Relaxed structures: Ni3Sn4

In Ni3Sn4, a fraction x of the Ni atoms was replaced by Pd. Every composition used one cell of 14 atoms with 6 of these sites, and the atoms and the lattice relaxed.

Ni3Sn4 (P-1), relaxed in r2SCAN:
{"group": "P-1", "cell": {"a": 4.056, "b": 5.203, "c": 6.419, "alpha": 104.41, "beta": 108.33, "gamma": 90.04}, "sites": [["Ni", "1a", 0, 0, 0], ["Ni", "2i", 0.2156, 0.3363, 0.4313], ["Sn", "2i", 0.1725, 0.8124, 0.3443], ["Sn", "2i", 0.4271, 0.6862, 0.8548]]}

Ni3Sn4 (P-1), relaxed in PBEsol:
{"group": "P-1", "cell": {"a": 4.033, "b": 5.188, "c": 6.383, "alpha": 104.61, "beta": 108.34, "gamma": 90.03}, "sites": [["Ni", "1a", 0, 0, 0], ["Ni", "2i", 0.2161, 0.3362, 0.4322], ["Sn", "2i", 0.1715, 0.811, 0.3425], ["Sn", "2i", 0.4274, 0.6872, 0.8552]]}

Ni3Sn4 (P-1), relaxed in r2SCAN+rVV10:
{"group": "P-1", "cell": {"a": 4.038, "b": 5.184, "c": 6.391, "alpha": 104.52, "beta": 108.33, "gamma": 90.05}, "sites": [["Ni", "1a", 0, 0, 0], ["Ni", "2i", 0.2156, 0.336, 0.4313], ["Sn", "2i", 0.1723, 0.8119, 0.3439], ["Sn", "2i", 0.4272, 0.6861, 0.8551]]}

Ni2PdSn4 (P1), relaxed in PBEsol:
14
Lattice="6.163 -2.0457 -0.0093 -1.3657 4.1069 5.0867 -1.3785 -4.1141 5.0892" pbc="T T T"
Sn 3.723 -1.985 0.928
Ni 2.219 0.004 1.73
Ni 2.579 -2.03 3.403
Sn 4.346 -4.039 3.467
Sn 4.288 -0.053 3.473
Sn 0.988 -0.016 4.057
Sn 1.074 -4.083 4.167
Ni 4.791 -2.053 5.066
Sn 2.465 -2.12 6.053
Sn -0.934 -2.047 6.744
Sn -0.927 2.039 6.707
Pd 0.87 -0.01 6.756
Ni 1.188 -2.09 8.462
Pd 3.418 -2.044 10.146

NiPd2Sn4 (P1), relaxed in r2SCAN:
14
Lattice="6.3178 -2.0849 0.0152 -1.3825 4.1767 5.222 -1.3874 -4.1773 5.2212" pbc="T T T"
Sn 3.861 -2.087 0.945
Pd 2.309 0.002 1.752
Sn 4.422 -4.174 3.546
Ni 2.636 -2.087 3.521
Sn 4.424 0.003 3.546
Sn 1.118 0.001 4.237
Pd 4.936 -2.085 5.206
Sn 2.476 -2.087 6.166
Sn -0.938 -2.088 6.962
Pd 0.924 0.002 6.973
Sn -0.936 2.089 6.963
Ni 1.251 -2.087 8.742
Sn -0.266 0.001 9.458
Pd 3.551 -2.086 10.428

NiPd2Sn4 (P1), relaxed in PBEsol:
14
Lattice="6.2748 -2.0719 -0.0019 -1.3876 4.1495 5.1975 -1.3916 -4.1502 5.197" pbc="T T T"
Sn 3.841 -2.073 0.941
Pd 2.287 0.002 1.736
Sn 4.386 -4.148 3.521
Ni 2.609 -2.074 3.493
Sn 4.388 0.002 3.521
Sn 1.09 0.001 4.204
Pd 4.889 -2.072 5.164
Sn 2.452 -2.074 6.139
Sn -0.954 -2.074 6.919
Pd 0.898 0.001 6.933
Sn -0.952 2.075 6.92
Ni 1.219 -2.074 8.69
Sn -0.3 0.001 9.401
Pd 3.5 -2.073 10.362

NiPd2Sn4 (P1), relaxed in r2SCAN+rVV10:
14
Lattice="6.2885 -2.075 0.008 -1.3818 4.1575 5.198 -1.3874 -4.1591 5.1979" pbc="T T T"
Sn 3.844 -2.077 0.941
Pd 2.294 0.002 1.739
Sn 4.4 -4.156 3.524
Ni 2.623 -2.078 3.5
Sn 4.403 0.003 3.524
Sn 1.106 0.001 4.212
Pd 4.907 -2.076 5.176
Sn 2.46 -2.078 6.139
Sn -0.946 -2.079 6.93
Pd 0.909 0.001 6.937
Sn -0.943 2.079 6.93
Ni 1.238 -2.078 8.698
Sn -0.279 0.001 9.41
Pd 3.522 -2.077 10.374

NiPd5Sn8 (P1), relaxed in PBEsol:
14
Lattice="6.2991 -2.0911 0.0071 -1.3861 4.1853 5.2455 -1.3873 -4.1825 5.243" pbc="T T T"
Sn 3.857 -2.097 0.933
Pd 2.301 0.023 1.734
Sn 4.434 -4.209 3.574
Pd 2.594 -2.091 3.559
Sn 4.447 0.029 3.551
Sn 1.074 0.091 4.245
Pd -1.378 0.014 5.231
Sn 2.486 -2.083 6.278
Sn -0.936 -2.093 6.935
Pd 0.905 -0.019 6.981
Sn -0.967 2.097 6.969
Ni 1.258 -2.089 8.758
Sn -0.307 -0.089 9.493
Pd 3.526 -2.1 10.474

Pd3Sn4 (P-1), relaxed in r2SCAN:
{"group": "P-1", "cell": {"a": 4.218, "b": 5.525, "c": 6.718, "alpha": 103.51, "beta": 108.23, "gamma": 90.06}, "sites": [["Pd", "1a", 0, 0, 0], ["Pd", "2i", 0.2178, 0.3257, 0.436], ["Sn", "2i", 0.1741, 0.814, 0.3467], ["Sn", "2i", 0.43, 0.6776, 0.8607]]}

Pd3Sn4 (P-1), relaxed in PBEsol:
{"group": "P-1", "cell": {"a": 4.196, "b": 5.495, "c": 6.668, "alpha": 103.87, "beta": 108.28, "gamma": 90.06}, "sites": [["Pd", "1a", 0, 0, 0], ["Pd", "2i", 0.2181, 0.3258, 0.4364], ["Sn", "2i", 0.1731, 0.8116, 0.3448], ["Sn", "2i", 0.43, 0.6784, 0.8607]]}

Pd3Sn4 (P-1), relaxed in r2SCAN+rVV10:
{"group": "P-1", "cell": {"a": 4.202, "b": 5.499, "c": 6.686, "alpha": 103.69, "beta": 108.25, "gamma": 90.06}, "sites": [["Pd", "1a", 0, 0, 0], ["Pd", "2i", 0.2178, 0.3258, 0.4359], ["Sn", "2i", 0.1738, 0.813, 0.3461], ["Sn", "2i", 0.4301, 0.6773, 0.861]]}
